Relaxed structures: NaMo6Se8

In NaMo6Se8, one Se atom in 16 (next to 4 Mo) was replaced by P or S. All runs used one cell of 30 atoms, in which the atoms and the lattice relaxed.

P substituting for Se (next to 4 Mo) in NaMo6Se8 (R-3), 1 in 16, relaxed in r2SCAN:
30
Lattice="4.7878 -8.2949 0.0328 -4.9154 -8.367 -0.0018 -4.8596 2.7557 -7.8383" pbc="T T T"
Mo -5.657 -6.897 -7.123
Mo -3.414 -8.463 -7.025
Se -3.635 -11.064 -6.878
Mo -5.77 -9.622 -6.948
Se -7.909 -8.086 -6.844
P -3.529 -5.847 -6.737
Se -4.812 -2.786 -6.656
Se -0.068 -5.517 -5.063
Se -1.896 -8.607 -4.919
Se -6.223 -5.62 -4.88
Mo -4.216 -9.695 -4.775
Mo -6.394 -8.197 -4.762
Se -1.692 -2.407 -4.831
Mo -3.963 -7.009 -4.746
Na -4.889 -2.872 -3.925
Mo -0.898 -6.839 -3.137
Mo 1.465 -5.681 -3.017
Se -2.995 -5.267 -2.963
Mo -0.678 -4.161 -3.043
Se -3.239 -11.447 -2.912
Se 1.235 -8.299 -2.908
Se -4.846 -8.294 -2.758
Se -0.132 -11.173 -1.164
Se -1.717 -8.025 -1.048
Se 2.914 -5.855 -0.881
Se -1.283 -2.828 -0.933
Mo -1.513 -5.461 -0.836
Mo 0.861 -4.289 -0.805
Mo 0.643 -7.11 -0.698
Na 4.33 -8.368 0.027

P substituting for Se (next to 4 Mo) in NaMo6Se8 (R-3), 1 in 16, relaxed in PBEsol:
30
Lattice="4.6598 -8.1051 0.0255 -4.8239 -8.1986 0.0133 -4.7252 2.6885 -7.7862" pbc="T T T"
Na -0.402 -5.486 -7.756
Mo -5.534 -6.742 -7.055
Mo -3.322 -8.301 -6.988
Mo -5.704 -9.458 -6.928
Se -3.584 -10.88 -6.8
Se -2.966 0.3 -6.781
P -3.399 -5.705 -6.679
Se -4.713 -2.729 -6.6
Se -0.069 -5.408 -5.037
Se -1.836 -8.461 -4.901
Se -6.064 -5.469 -4.863
Se -1.691 -2.387 -4.838
Mo -4.138 -9.545 -4.705
Mo -6.299 -8.023 -4.699
Mo -3.849 -6.849 -4.684
Na -4.747 -2.77 -3.89
Mo -0.933 -6.713 -3.123
Mo 1.469 -5.575 -3.035
Mo -0.672 -4.039 -3.038
Se -3.144 -11.199 -2.86
Se 1.196 -8.154 -2.892
Se -2.979 -5.131 -2.9
Se -4.738 -8.129 -2.721
Se -0.176 -10.942 -1.156
Se -1.745 -7.863 -1.046
Se 2.893 -5.744 -0.922
Se -1.27 -2.736 -0.939
Mo -1.542 -5.326 -0.788
Mo 0.865 -4.178 -0.779
Mo 0.625 -6.945 -0.719

S substituting for Se (next to 4 Mo) in NaMo6Se8 (R-3), 1 in 16, relaxed in r2SCAN:
30
Lattice="4.7405 -8.4427 -0.083 -4.928 -8.5518 -0.0091 -4.7423 2.7336 -7.7462" pbc="T T T"
Mo -5.743 -9.862 -6.984
Mo -3.367 -8.663 -6.975
Mo -5.558 -7.196 -6.966
Se -3.585 -11.286 -6.863
S -3.308 -6.195 -6.857
Se -2.95 0.199 -6.83
Se -4.756 -2.983 -6.605
Se -0.031 -5.666 -5.096
Se -1.862 -8.805 -4.883
Se -6.152 -5.858 -4.856
Se -1.641 -2.497 -4.873
Mo -4.183 -9.955 -4.758
Mo -3.996 -7.284 -4.766
Mo -6.372 -8.467 -4.736
Na -4.561 -2.623 -3.873
Mo -0.885 -6.947 -3.1
Mo 1.499 -5.787 -3.073
Mo -0.68 -4.29 -3.088
Se -3.227 -11.768 -2.953
Se 1.278 -8.398 -2.954
Se -3.014 -5.413 -3
Se -4.78 -8.56 -2.745
Se -0.198 -11.329 -1.231
Se -1.773 -8.14 -1.015
Se 2.959 -5.956 -0.951
Se -1.326 -2.971 -0.99
Mo -1.556 -5.579 -0.879
Mo 0.628 -7.095 -0.843
Mo 0.83 -4.418 -0.848
Na 4.125 -8.661 -0.095

S substituting for Se (next to 4 Mo) in NaMo6Se8 (R-3), 1 in 16, relaxed in PBEsol:
30
Lattice="4.6598 -8.2262 -0.0441 -4.739 -8.2733 -0.0184 -4.6657 2.6968 -7.7482" pbc="T T T"
Na -0.409 -5.663 -7.787
Mo -5.595 -9.555 -6.994
Mo -3.204 -8.386 -6.977
Mo -5.386 -6.876 -6.996
Se -3.467 -10.984 -6.805
S -3.147 -5.943 -6.816
Se -2.94 0.248 -6.788
Se -4.641 -2.846 -6.596
Se -0.01 -5.485 -5.07
Se -1.739 -8.541 -4.896
Se -5.958 -5.569 -4.897
Se -1.675 -2.44 -4.884
Mo -4.041 -9.678 -4.717
Mo -6.215 -8.155 -4.715
Mo -3.825 -6.997 -4.738
Na -0.01 -10.955 -3.928
Mo -0.868 -6.766 -3.095
Mo 1.523 -5.64 -3.077
Mo -0.648 -4.1 -3.102
Se -3.017 -11.351 -2.919
Se 1.261 -8.22 -2.896
Se -2.954 -5.212 -2.941
Se -4.626 -8.268 -2.744
Se -0.097 -10.982 -1.214
Se -1.79 -14.084 -0.991
Se -1.746 -7.925 -1.023
Se -1.258 -2.811 -1.018
Mo 0.653 -6.956 -0.785
Mo -1.522 -5.384 -0.839
Mo 0.871 -4.258 -0.82
